Relaxed structures: LaRhSi3

Films of LaRhSi3 with (100) faces were cut to different thicknesses. Each has the bulk's composition, and bare surfaces. Indices refer to the conventional cell of the ordered crystal (I4mm). The in-plane lattice was held at the bulk's, and all atoms relaxed.

The (100) surface of LaRhSi3 (I4mm), 4.2 Å film, relaxed in r2SCAN (VASP):
10
Lattice="9.8618 0 0 0 4.2722 0 0 0 15.1198" pbc="T T F"
Si 7.265 0 6.376
Si 2.342 0 6.538
La 4.813 2.136 6.547
Rh 8.38 2.136 6.491
Si 0.967 2.136 6.623
Si 5.898 0 8.497
Rh 3.449 0 8.629
La 9.744 0 8.573
Si 7.273 2.136 8.582
Si 2.334 2.136 8.744

The (100) surface of LaRhSi3 (I4mm), 6.4 Å film, relaxed in r2SCAN (VASP):
15
Lattice="9.8618 0 0 0 4.2722 0 0 0 17.2396" pbc="T T F"
Si 2.351 0 6.429
Si 0.955 2.136 6.494
Si 7.312 0 6.582
La 4.855 2.136 6.569
Rh 8.351 2.136 6.614
Rh 3.395 0 8.62
Si 5.777 0 8.62
La 9.859 0 8.62
Si 2.319 2.136 8.62
Si 7.231 2.136 8.62
Rh 8.351 2.136 10.625
Si 7.312 0 10.658
Si 0.955 2.136 10.745
La 4.855 2.136 10.671
Si 2.351 0 10.811

The (100) surface of LaRhSi3 (I4mm), 8.5 Å film, relaxed in r2SCAN (VASP):
20
Lattice="9.8618 0 0 0 4.2722 0 0 0 19.3594" pbc="T T F"
Si 2.331 0 6.47
Si 7.284 0 6.542
Si 0.97 2.136 6.496
La 4.857 2.136 6.57
Rh 8.377 2.136 6.573
Si 5.787 0 8.589
La 9.857 0 8.609
Si 2.338 2.136 8.631
Si 7.269 2.136 8.578
Rh 3.396 0 8.661
Si 7.269 0 10.729
Rh 8.327 2.136 10.699
Si 2.338 0 10.782
Si 0.856 2.136 10.77
La 4.926 2.136 10.75
Rh 3.446 0 12.787
La 9.788 0 12.79
Si 2.353 2.136 12.817
Si 5.9 0 12.863
Si 7.262 2.136 12.89
